Magnetic moments of Cu2V4O11 (C2/m)

The starting structure is that of Ag2V4O11 (C2/m), with Ag replaced by Cu.

Method
VASP relaxed the atoms and the lattice in PBE+U, with PBE PAW potentials (O, V_pv, Cu), a 520 eV cutoff, Gaussian smearing of 0.05 eV, U = 3.25 eV on V d and 7×7×7 k-points along the computed cell's own vectors. r2SCAN was run once at that geometry, with no U, from the same starting spins. The spins are collinear and spin–orbit coupling is left out, so no moment has an orbital part. An atom's moment is the part within a sphere round it, so the atoms' moments needn't add up to the cell's.

Computing times, on virtual CPUs of a shared server
Method | k-points | Work | Runs | Total CPU time
PBE+U (VASP) | 7×7×7 | 1 cell of 17 atoms, relaxed | 5 | 25 h
r2SCAN (VASP) | 7×7×7 | 1 cell of 17 atoms, fixed geometry | 1 | 3.7 h
A total includes any relaxation, mostly from another method's geometry, and further runs for band edges, spin states, other properties or references, whose cells and meshes can differ.

A machine-learned potential finds that the relaxed structure, once disturbed, distorts and gains about 51 meV per atom or more. The PBE+U formation energy is against the pure elements, each relaxed by the same method but with no U on V. It includes the fitted corrections of Wang et al. (2021) that the Materials Project uses: −0.687 eV for each O and −1.700 eV for each V. In a test on known compounds, such values lay typically 0.05 eV per atom from measured enthalpies, and over 0.18 in one case of ten. It doesn't show whether the crystal is stable against other compounds.

Structure
The crystal is monoclinic, C2/m (No. 12), with a = 14.889 Å, b = 3.537 Å, c = 8.939 Å, β = 123.5°. These and the sites are of the conventional cell, and the computed one has 17 atoms.

Element | Site | Position | Spin moment in PBE+U (μB) | Spin moment in r2SCAN (μB)
O | 4i | 0.4998, 0, 0.3322 | 0.00 | 0.00
O | 4i | 0.3196, 0, 0.3307 | 0.00 | 0.00
O | 4i | 0.8319, 0, 0.0264 | 0.00 | 0.00
O | 2a | 0, 0, 0 | 0.00 | 0.00
O | 4i | 0.6537, 0, 0.2126 | 0.00 | 0.00
O | 4i | 0.1677, 0, 0.4186 | 0.00 | 0.00
V | 4i | 0.3660, 0, 0.5650 | 0.00 | 0.00
V | 4i | 0.1453, 0, 0.1346 | 0.00 | 0.00
Cu | 4i | 0.1137, 0, 0.7209 | 0.00 | 0.00

Results
Property | Method and value
Net spin moment of the 17-atom cell | PBE+U gives 0.00 μB, r2SCAN gives 0.01 μB
Formation energy | PBE+U gives −1.976 eV/atom
Volume | PBE+U gives 11.55 Å³ per atom

In PBE+U the state given has no atom with a moment of 0.1 μB or more, and a gap at the computed k-points. Its spins started with sizes of 3 μB on V and 1 μB on Cu. The crystal was first relaxed from a start with parallel spins, and two other patterns of signs were then tried at that geometry. Both ended with much the same moments as the first. An order that wasn't tried may lie lower. The relaxation kept the symmetry of the atoms and their starting spins. Any distortions of under 0.02 Å were then averaged out.